Relaxed structures: Mg2Zn3O5

In Mg2Zn3O5, one Zn atom in 12 (site 2 of 2) was replaced by Cu or Ag. All runs used one cell of 40 atoms, in which the atoms and the lattice relaxed.

Mg2Zn3O5 (R-3m), relaxed in PBE (VASP):
{"group": "R-3m", "cell": {"a": 3.043, "c": 37.256}, "sites": [["Mg", "6c", 0, 0, 0.1995], ["O", "3b", 0, 0, 0.5], ["O", "6c", 0, 0, 0.102], ["O", "6c", 0, 0, 0.2995], ["Zn", "3a", 0, 0, 0], ["Zn", "6c", 0, 0, 0.401]]}

Cu substituting for Zn (site 2 of 2) in Mg2Zn3O5 (R-3m), 1 in 12, spin-polarized, relaxed in PBE (VASP):
{"group": "C2/m", "cell": {"a": 10.577, "b": 6.062, "c": 12.868, "beta": 105.11}, "sites": [["Cu", "2d", 0, 0.5, 0.5], ["Mg", "4i", 0.1978, 0, 0.0985], ["Mg", "4i", 0.1984, 0.5, 0.0987], ["Mg", "8j", 0.0518, 0.2511, 0.9018], ["O", "2a", 0, 0, 0], ["O", "2b", 0, 0.5, 0], ["O", "4e", 0.25, 0.25, 0], ["O", "4i", 0.1023, 0, 0.8043], ["O", "4i", 0.1055, 0.5, 0.8058], ["O", "4i", 0.2033, 0, 0.6018], ["O", "4i", 0.2223, 0.5, 0.6079], ["O", "8j", 0.042, 0.2602, 0.4014], ["O", "8j", 0.1447, 0.2522, 0.1932], ["Zn", "2c", 0, 0, 0.5], ["Zn", "4f", 0.25, 0.25, 0.5], ["Zn", "4i", 0.0917, 0, 0.2946], ["Zn", "4i", 0.0966, 0.5, 0.2971], ["Zn", "8j", 0.1553, 0.2538, 0.7017]]}

Ag substituting for Zn (site 2 of 2) in Mg2Zn3O5 (R-3m), 1 in 12, spin-polarized, relaxed in PBE (VASP):
{"group": "R-3m", "cell": {"a": 6.107, "c": 37.528}, "sites": [["Ag", "3a", 0, 0, 0], ["Mg", "6c", 0, 0, 0.1992], ["Mg", "18h", 0.0006, 0.5003, 0.8008], ["O", "3b", 0, 0, 0.5], ["O", "6c", 0, 0, 0.1022], ["O", "6c", 0, 0, 0.3002], ["O", "9d", 0, 0.5, 0.5], ["O", "18h", 0.0019, 0.501, 0.8974], ["O", "18h", 0.0154, 0.5077, 0.297], ["Zn", "6c", 0, 0, 0.4028], ["Zn", "9e", 0, 0.5, 0], ["Zn", "18h", 0.0005, 0.5003, 0.4015]]}
